Relaxed structures: Co4B3

A uniaxial stress strained Co4B3 along [100]. Positive strain is tensile. The atoms and the rest of the lattice relaxed, so that the only stress is the imposed one.

Co4B3 (C2/c), -0.5% uniaxial strain along [100], spin-polarized, relaxed in PBEsol (VASP):
{"group": "C2/c", "cell": {"a": 6.21, "b": 4.855, "c": 7.573, "beta": 100.55}, "sites": [["B", "4e", 0, 0.0751, 0.75], ["B", "8f", 0.237, 0.0764, 0.9408], ["Co", "8f", 0.0429, 0.2441, 0.4859], ["Co", "8f", 0.2031, 0.4296, 0.7892]]}

Co4B3 (C2/c), +0.5% uniaxial strain along [100], spin-polarized, relaxed in PBEsol (VASP):
{"group": "C2/c", "cell": {"a": 6.273, "b": 4.835, "c": 7.56, "beta": 100.97}, "sites": [["B", "4e", 0, 0.0734, 0.75], ["B", "8f", 0.2363, 0.0763, 0.9412], ["Co", "8f", 0.0419, 0.2443, 0.4848], ["Co", "8f", 0.2026, 0.4306, 0.7885]]}

Co4B3 (C2/c), +1% uniaxial strain along [100], spin-polarized, relaxed in PBEsol (VASP):
{"group": "C2/c", "cell": {"a": 6.304, "b": 4.823, "c": 7.554, "beta": 101.17}, "sites": [["B", "4e", 0, 0.0725, 0.75], ["B", "8f", 0.236, 0.0762, 0.9414], ["Co", "8f", 0.0414, 0.2445, 0.4843], ["Co", "8f", 0.2023, 0.431, 0.7882]]}

Co4B3 (C2/c), +1% uniaxial strain along [100], other dimensions held, spin-polarized, relaxed in PBEsol (VASP):
{"group": "C2/c", "cell": {"a": 6.304, "b": 4.845, "c": 7.569, "beta": 100.87}, "sites": [["B", "4e", 0, 0.0739, 0.75], ["B", "8f", 0.2362, 0.0762, 0.9412], ["Co", "8f", 0.0418, 0.2443, 0.485], ["Co", "8f", 0.2029, 0.4302, 0.7885]]}
